Orthorhombic CdZn3STe3 from first principles

CdZn3STe3 was built from CdHg3STe3 (Amm2; itself made from HgTe by substitution) by replacing Hg by Zn.

Method
The geometry is from r2SCAN (our DFT code, 500 eV cutoff) under symmetry constraints. Single-point runs followed with G0W0@r2SCAN (VASP). Values from PBEsol (our DFT code) follow a separate relaxation.

Computing times, on virtual CPUs of a shared AMD EPYC server
Method | k-points | One run
r2SCAN (our DFT code) | 6×4×4 | 78 s on 1 CPU
PBEsol (our DFT code) | 6×4×4 | 50 s on 1 CPU
OFR2 (VASP) | 6×4×4 | not given
rSCAN (VASP) | 6×4×4 | not given
HISS (our DFT code) | 4×2×2 | 80 s on 1 CPU
HSE06 (VASP) | 4×2×2 | not given
G0W0@r2SCAN (VASP) | 3×2×2 | not given
evGW0@r2SCAN (VASP) | 3×2×2 | not given
One run is the wall time to compute the 8-atom cell from scratch, at fixed geometry with those k-points, plus any analysis of its bands, orbitals and charges, which differs between methods. Semilocal runs correct the energies, forces and stresses of HISS (our DFT code) and HSE06 (VASP) for a coarse k-mesh, and a single run's time leaves them out.

The G0W0@r2SCAN gap is rough, as its basis and k-mesh aren't fully converged. Spin-orbit coupling is left out of the properties listed below, though the crystal holds Te. The formation energy's elemental references include the S8 molecule.

Properties
Property | Method and value
Band gap (eV) | r2SCAN gives 1.22, G0W0@r2SCAN gives 1.76, PBEsol gives 0.72
Formation energy (eV/atom) | r2SCAN gives −0.629, PBEsol gives −0.462
Volume per atom (Å³) | r2SCAN gives 27.70, PBEsol gives 27.03
Bulk modulus (GPa) | PBEsol gives 53

In r2SCAN the gap is direct; the valence edge is mainly Te p; the conduction edge is mainly Cd s and Zn s. The self-consistent evGW0@r2SCAN in the program VASP gives a band gap of 1.89 eV.

Stability
At 0 K, r2SCAN finds no imaginary vibration at the zone centre.

Structure
The crystal is orthorhombic (Amm2). Its primitive cell in POSCAR format:
CdZn3STe3
1.0
-4.294 0 0
0 -4.2604 6.0572
0 4.2604 6.0572
S Cd Te Zn
1 1 3 3
Direct
0.5 0.3643 0.3643
0 0.4842 0.4842
0 0.374 0.8878
0 0.8878 0.374
0.5 0.8749 0.8749
0 0.0004 0.0004
0.5 0.0242 0.4902
0.5 0.4902 0.0242